Relaxed structures: ZrCl4

In ZrCl4, every Zr atom was replaced by Ti, Sn or Hf. Each began in the structure of ZrCl4, and the atoms and the lattice relaxed within its symmetry.

ZrCl4 (P2/c), relaxed in LDA (GPAW):
{"group": "P2/c", "cell": {"a": 6.098, "b": 7.095, "c": 6.046, "beta": 109.19}, "sites": [["Cl", "4g", 0.2364, 0.1115, 0.9961], ["Cl", "4g", 0.2634, 0.3746, 0.4923], ["Zr", "2e", 0, 0.17, 0.25]]}

ZrCl4 (P2/c), relaxed in optB88-vdW (CP2K):
{"group": "P2/c", "cell": {"a": 6.279, "b": 7.354, "c": 6.212, "beta": 108.98}, "sites": [["Cl", "4g", 0.2337, 0.1101, 0.9971], ["Cl", "4g", 0.259, 0.3702, 0.4881], ["Zr", "2e", 0, 0.1689, 0.25]]}

SnCl4 (P2/c), relaxed in optB88-vdW (CP2K):
{"group": "P2/c", "cell": {"a": 6.269, "b": 7.262, "c": 6.224, "beta": 107.97}, "sites": [["Cl", "4g", 0.2352, 0.1129, 0.9886], ["Cl", "4g", 0.2655, 0.3718, 0.488], ["Sn", "2e", 0, 0.1715, 0.25]]}

HfCl4 (P2/c), relaxed in optB88-vdW (CP2K):
{"group": "P2/c", "cell": {"a": 6.258, "b": 7.309, "c": 6.171, "beta": 108.95}, "sites": [["Cl", "4g", 0.2314, 0.1101, 0.9968], ["Cl", "4g", 0.257, 0.3672, 0.4844], ["Hf", "2e", 0, 0.1657, 0.25]]}

TiCl4 (P2/c), held on the lattice of ZrCl4, relaxed in optB88-vdW (CP2K):
{"group": "P2/c", "cell": {"a": 6.28, "b": 7.353, "c": 6.212, "beta": 108.97}, "sites": [["Cl", "4g", 0.2192, 0.1069, 0.0039], ["Cl", "4g", 0.2467, 0.3501, 0.4652], ["Ti", "2e", 0, 0.1571, 0.25]]}
